Relaxed structures: HAl5O8

In HAl5O8, one Al atom in 10 (site 1 of 3) was replaced by Si, Zn or Ge. All runs used one cell of 28 atoms, in which the atoms and the lattice relaxed.

Si substituting for Al (site 1 of 3) in HAl5O8 (P63mc), 1 in 10, spin-polarized, relaxed in r2SCAN:
28
Lattice="5.5958 0 0 -2.7979 4.8581 -0.0206 0 -0.0368 8.9085" pbc="T T T"
O 2.798 0.187 0.027
O 1.513 2.366 0.009
O 4.083 2.366 0.009
Al 0 3.285 0.362
H 2.798 4.834 0.808
Al 2.798 1.62 1.352
O 0 3.305 2.165
O 1.347 0.728 2.273
O 4.249 0.728 2.273
O 2.798 3.147 2.383
Si 0 1.414 3.028
Al -1.381 3.922 3.3
Al 1.381 3.922 3.3
O 0 0.011 4.231
O 0 4.755 4.399
O -1.374 2.602 4.621
O 1.374 2.602 4.621
Al 2.798 1.632 4.963
H 0 0.219 5.192
Al 0 3.178 5.866
O 0 1.536 6.785
O 2.798 1.575 6.774
O -1.368 4.012 6.851
O 1.368 4.012 6.851
Al 1.392 0.77 7.718
Al 4.204 0.77 7.718
Al 2.798 3.221 7.688
O 0 -0.036 8.765

Si substituting for Al (site 1 of 3) in HAl5O8 (P63mc), 1 in 10, spin-polarized, relaxed in PBE:
28
Lattice="5.6557 0 0 -2.8278 4.9101 -0.0318 0 -0.0574 8.9863" pbc="T T T"
O 2.828 0.189 0.028
O 1.529 2.387 0.003
O 4.127 2.387 0.003
Al 0 3.319 0.352
H 0 0.005 0.833
Al 2.828 1.633 1.369
O 0 3.337 2.179
O 1.36 0.731 2.299
O 4.296 0.731 2.299
O 2.828 3.175 2.404
Si 0 1.443 3.067
Al -1.398 3.967 3.318
Al 1.398 3.967 3.318
O 0 0.007 4.279
O 0 4.792 4.433
O -1.376 2.608 4.64
O 1.376 2.608 4.64
Al 2.828 1.64 4.987
H 0 0.233 5.248
Al 0 3.191 5.917
O 0 1.52 6.826
O 2.828 1.57 6.82
O -1.381 4.026 6.907
O 1.381 4.026 6.907
Al 1.408 0.755 7.779
Al 4.248 0.755 7.779
Al 2.828 3.231 7.753
O 0 -0.053 8.836

Zn substituting for Al (site 1 of 3) in HAl5O8 (P63mc), 1 in 10, spin-polarized, relaxed in r2SCAN:
28
Lattice="5.5884 0 0 -2.7942 4.8732 -0.0215 0 -0.0391 8.8207" pbc="T T T"
O 1.514 2.388 0
O 4.075 2.388 0
Al 0 3.291 0.409
H 0 0.048 0.832
Al 2.794 1.649 1.351
O 0 3.347 2.198
O 1.441 0.731 2.258
O 4.147 0.731 2.258
O 2.794 3.217 2.308
Zn 0 1.601 3.228
Al -1.407 4.028 3.224
Al 1.407 4.028 3.224
O 2.794 4.74 4.275
O 0 4.719 4.411
O -1.311 2.52 4.457
O 1.311 2.52 4.457
Al 2.794 1.592 4.851
H 2.794 4.726 5.248
Al 0 3.219 5.804
O 0 1.598 6.728
O 2.794 1.602 6.664
O -1.401 4.037 6.725
O 1.401 4.037 6.725
Al 1.386 0.789 7.624
Al 4.203 0.789 7.624
Al 2.794 3.235 7.629
O 0 -0.017 8.676
O 2.794 0.131 8.8

Zn substituting for Al (site 1 of 3) in HAl5O8 (P63mc), 1 in 10, spin-polarized, relaxed in PBE:
28
Lattice="5.6547 0 0 -2.8274 4.9216 -0.018 0 -0.0326 8.9199" pbc="T T T"
O 1.533 2.411 0.005
O 4.122 2.411 0.005
Al 0 3.322 0.41
H 0 0.052 0.836
Al 2.827 1.653 1.371
O 0 3.376 2.223
O 1.469 0.727 2.28
O 4.186 0.727 2.28
O 2.827 3.237 2.348
Zn 0 1.615 3.252
Al -1.421 4.069 3.266
Al 1.421 4.069 3.266
O 2.827 4.791 4.317
O -1.329 2.56 4.521
O 1.329 2.56 4.521
O 0 4.777 4.467
Al 2.827 1.623 4.904
H 2.827 4.78 5.301
Al 0 3.258 5.874
O 2.827 1.626 6.74
O 0 1.624 6.813
O -1.418 4.085 6.808
O 1.418 4.085 6.808
Al 1.403 0.805 7.71
Al 4.252 0.805 7.71
Al 2.827 3.274 7.717
O 0 -0.01 8.769
O 2.827 0.137 8.893

Ge substituting for Al (site 1 of 3) in HAl5O8 (P63mc), 1 in 10, spin-polarized, relaxed in r2SCAN:
28
Lattice="5.6149 0 0 -2.8075 4.8983 -0.0052 0 -0.0094 8.8792" pbc="T T T"
O 1.519 2.397 0.016
O 4.096 2.397 0.016
Al 0 3.324 0.366
H 0 0.007 0.825
Al 2.807 1.63 1.359
O 0 3.376 2.178
O 1.415 0.7 2.25
O 4.2 0.7 2.25
O 2.807 3.181 2.374
Ge 0 1.542 3.108
Al -1.402 4.013 3.278
Al 1.402 4.013 3.278
O 2.807 4.805 4.28
O 0 4.797 4.43
O -1.355 2.615 4.576
O 1.355 2.615 4.576
Al 2.807 1.652 4.931
H 2.807 4.874 5.256
Al 0 3.257 5.862
O 2.807 1.636 6.742
O 0 1.625 6.791
O -1.393 4.093 6.814
O 1.393 4.093 6.814
Al 1.394 0.82 7.688
Al 4.221 0.82 7.688
Al 2.807 3.284 7.683
O 0 0.001 8.731
O 2.807 0.179 8.87

Ge substituting for Al (site 1 of 3) in HAl5O8 (P63mc), 1 in 10, spin-polarized, relaxed in PBE (doubtful):
28
Lattice="5.6807 0 0 -2.8403 4.9491 -0.0044 0 -0.008 8.9535" pbc="T T T"
O 1.538 2.426 0.017
O 4.143 2.426 0.017
Al 0 3.359 0.37
H 0 0.025 0.83
Al 2.84 1.645 1.384
O 0 3.408 2.211
O 1.449 0.708 2.281
O 4.231 0.708 2.281
O 2.84 3.223 2.389
Ge 0 1.582 3.176
Al -1.423 4.068 3.294
Al 1.423 4.068 3.294
O 2.84 4.829 4.333
O 0 4.836 4.484
O -1.356 2.623 4.586
O 1.356 2.623 4.586
Al 2.84 1.664 4.955
H 2.84 4.858 5.321
Al 0 3.307 5.921
O 2.84 1.661 6.787
O 0 1.658 6.85
O -1.417 4.142 6.864
O 1.417 4.142 6.864
Al 1.409 0.836 7.747
Al 4.272 0.836 7.747
Al 2.84 3.323 7.751
O 0 0.01 8.799
O 2.84 0.183 8.933
